Computed properties of ReFe2Si3 (Cmmm)

This crystal was built from MnFe2Ge3 (Cmmm) by replacing Ge by Si, then replacing Mn by Re.

Method
The geometry is from PBEsol (VASP, 500 eV cutoff) under symmetry constraints. Single-point runs followed with the hybrid HSE06 (our DFT code).

Computing times, on virtual CPUs of a shared AMD EPYC server
Method | k-points | One run
PBEsol (VASP) | 9×9×10 | not given
MS-B86bl (VASP) | 9×9×10 | not given
r2SCAN (our DFT code) | 9×9×10 | 76 s on 1 CPU
HSE06 (our DFT code) | 7×7×8 | 55 s on 6 CPUs
HSE12s (our DFT code) | 7×7×8 | 65 s on 6 CPUs
PBEsol+DMFT (w2dynamics) | 10×10×10 | not given
One run is the wall time to compute the 6-atom cell from scratch, at fixed geometry with those k-points, plus any analysis of its bands, orbitals and charges, which differs between methods. DMFT's k-points and times are for primitive cells, which can have fewer atoms, and one run covers its bands and all the iterations of its loop.

The anisotropy is the energy with the spins across an axis, as a mean over such directions, less that with them along it. Here that axis is the orthorhombic axis of 8.97 Å. It is the spin-orbit part alone, with no dipolar or shape energy, for a perfectly ordered crystal at 0 K, from the magnetic force theorem on a finer k-mesh than the one listed (in the first method, 15×15×17). In tests on 17 metals, PBEsol gave the measured sign for 16, but came within a factor of two for only 10. HSE06 tends to make a metal's bands too wide and its moments too large, so a GGA is often nearer to measurement. Bulk ReFe2Si3 was computed with parallel spins. At its relaxed geometry under PBEsol, the lower of two antiparallel starts ends within 15 meV per magnetic atom, so the true order is left open.

Structure
The crystal is orthorhombic (Cmmm). Its primitive cell in JSON:
{"lattice_angstrom": [[2.4339, -4.4834, 0.0], [2.4339, 4.4834, 0.0], [0.0, 0.0, 3.8622]], "species": ["Re", "Fe", "Fe", "Si", "Si", "Si"], "fractional": [[0.0, 0.0, 0.0], [0.0, 0.5, 0.0], [0.5, 0.0, 0.0], [0.5, 0.5, 0.0], [0.8223, 0.1777, 0.5], [0.1777, 0.8223, 0.5]]}

Properties
Formation energy (eV/atom): PBEsol gives −0.214
Spin moment per atom (μB): PBEsol gives 0.55, HSE06 gives 0.84
Volume per atom (Å³): PBEsol gives 14.05
Magnetocrystalline anisotropy (positive for an easy axis), in meV/atom: PBEsol gives −0.233

It has no band gap in PBEsol, and the states at the Fermi level are mainly Fe d and Re d. It has none in HSE06 or HSE12s either. LDA in our DFT code disagrees on the magnetocrystalline anisotropy (positive for an easy axis), giving −0.309 meV/atom. LDA in the program GPAW has no result, as it didn't converge within the allowed steps. Dynamical mean-field theory (PBEsol+DMFT in w2dynamics; U = 6.6 eV and J = 0.82 eV on Fe d) describes the paramagnet at 600 K. Such results depend on U and J. The paramagnet is a metal whose quasiparticles are damped, so its mass enhancement is rough. It has a mass enhancement of 2.5 and unscreened d moments of up to 1.1 μB.

Stability
At 0 K, PBEsol finds no imaginary vibration at the zone centre.